RbPtNiF5 (Imma)

The starting structure is that of CsPdNiF5 (Imma), with Cs replaced by Rb, and Pd replaced by Pt.

Method
VASP relaxed the atoms and the lattice in PBE+U, with PBE PAW potentials (F, Ni_pv, Rb_sv, Pt), a 520 eV cutoff, Gaussian smearing of 0.05 eV, U = 6.2 eV on Ni d and 5×5×5 k-points along the computed cell's own vectors. r2SCAN was run once at that geometry, with no U, from the same starting spins. The spins are collinear and spin–orbit coupling is left out, so no moment has an orbital part. An atom's moment is the part within a sphere round it, so the atoms' moments needn't add up to the cell's. In a test, such moments on V to Ni lay typically 0.2 to 0.4 μB from measured ordered moments. In a test, a search of spin orders like the one below ended with antiparallel spins for three in four known antiferromagnets, and with parallel ones for seven in eight ferromagnets.

Computing times, on virtual CPUs of a shared Intel Xeon server
Method | k-points | Work | Runs | Total CPU time
PBE+U (VASP) | 5×5×5 | 1 cell of 16 atoms, relaxed | 6 | 3.5 h
r2SCAN (VASP) | 5×5×5 | 1 cell of 16 atoms, fixed geometry | 1 | 2.8 h
A total includes any relaxation, mostly from another method's geometry, and further runs for band edges, spin states, other properties or references, whose cells and meshes can differ.

The PBE+U formation energy is against the pure elements, each relaxed by the same method but with no U on Ni. It includes the fitted corrections of Wang et al. (2021) that the Materials Project uses: −0.462 eV for each F and −2.541 eV for each Ni. In a test on known compounds, such values lay typically 0.05 eV per atom from measured enthalpies, and over 0.18 in one case of ten. It doesn't show whether the crystal is stable against other compounds.

Structure
The crystal is orthorhombic (Imma). Its 16-atom cell in JSON:
{"lattice_angstrom": [[-3.1877, 3.7542, 5.3546], [3.1877, -3.7542, 5.3546], [3.1877, 3.7542, -5.3546]], "species": ["F", "F", "F", "F", "F", "F", "F", "F", "F", "F", "Ni", "Ni", "Rb", "Rb", "Pt", "Pt"], "fractional": [[0.9411, 0.64, 0.8176], [0.0589, 0.8766, 0.6989], [0.6777, 0.36, 0.8011], [0.3223, 0.1234, 0.6824], [0.0589, 0.36, 0.1824], [0.9411, 0.1234, 0.3011], [0.3189, 0.0689, 0.25], [0.6811, 0.9311, 0.75], [0.6777, 0.8766, 0.3176], [0.3223, 0.64, 0.1989], [0.5, 0.0, 0.5], [0.0, 0.0, 0.0], [0.3546, 0.6046, 0.75], [0.6454, 0.3954, 0.25], [0.0, 0.0, 0.5], [0.0, 0.5, 0.0]]}

Spin moments in μB, in the same order of atoms:
PBE+U: −0.02 −0.02 0.02 0.02 −0.02 −0.02 0.00 0.00 0.02 0.02 1.83 −1.83 0.00 0.00 0.00 0.00
r2SCAN: −0.03 −0.03 0.03 0.03 −0.03 −0.03 0.00 0.00 0.03 0.03 1.74 −1.74 0.00 0.00 0.00 0.00

Results
Property | Method and value
Net spin moment of the 16-atom cell | PBE+U gives 0.00 μB, r2SCAN gives 0.00 μB
Formation energy | PBE+U gives −2.172 eV/atom
Volume | PBE+U gives 16.02 Å³ per atom

In PBE+U the state given has antiparallel spins that cancel, and a gap at the computed k-points. Its spins started with sizes of 3 μB on Ni. The crystal was first relaxed from a start with parallel spins, and one other pattern of signs was then tried at that geometry. That lay 5 meV per atom of Ni below the first state, so it was relaxed in its turn and is the one given. The first had parallel spins, with a net moment of 4.00 μB for this cell. So small a difference leaves the true order open. The relaxation kept the symmetry of the atoms and their starting spins. Any distortions of under 0.02 Å were then averaged out.